Relaxed structures: NiPtF6

Biaxial strain was applied to NiPtF6 in the (0001) plane. Positive strain is tensile. The atoms and the rest of the lattice relaxed, so that the only stress is the imposed one.

NiPtF6 (R-3), -1.5% biaxial strain in the (0001) plane, spin-polarized, relaxed in LDA (Quantum ESPRESSO):
{"group": "R-3", "cell": {"a": 4.696, "c": 13.654}, "sites": [["F", "18f", 0, 0.3317, 0.9173], ["Ni", "3a", 0, 0, 0], ["Pt", "3b", 0, 0, 0.5]]}

NiPtF6 (R-3), -0.75% biaxial strain in the (0001) plane, spin-polarized, relaxed in LDA (Quantum ESPRESSO):
{"group": "R-3", "cell": {"a": 4.732, "c": 13.553}, "sites": [["F", "18f", 0.0016, 0.6646, 0.7493], ["Ni", "3a", 0, 0, 0], ["Pt", "3b", 0, 0, 0.5]]}

NiPtF6 (R-3), +0.75% biaxial strain in the (0001) plane, spin-polarized, relaxed in LDA (Quantum ESPRESSO):
{"group": "R-3", "cell": {"a": 4.803, "c": 13.356}, "sites": [["F", "18f", 0.0015, 0.3413, 0.7493], ["Ni", "3a", 0, 0, 0], ["Pt", "3b", 0, 0, 0.5]]}

NiPtF6 (R-3), +1.5% biaxial strain in the (0001) plane, spin-polarized, relaxed in LDA (Quantum ESPRESSO):
{"group": "R-3", "cell": {"a": 4.839, "c": 13.261}, "sites": [["F", "18f", 0.0014, 0.3437, 0.7493], ["Ni", "3a", 0, 0, 0], ["Pt", "3b", 0, 0, 0.5]]}

NiPtF6 (R-3), +1.5% biaxial strain in the (0001) plane, other dimensions held, spin-polarized, relaxed in LDA (Quantum ESPRESSO):
{"group": "R-3", "cell": {"a": 4.839, "c": 13.452}, "sites": [["F", "18f", 0.0012, 0.3468, 0.7494], ["Ni", "3a", 0, 0, 0], ["Pt", "3b", 0, 0, 0.5]]}
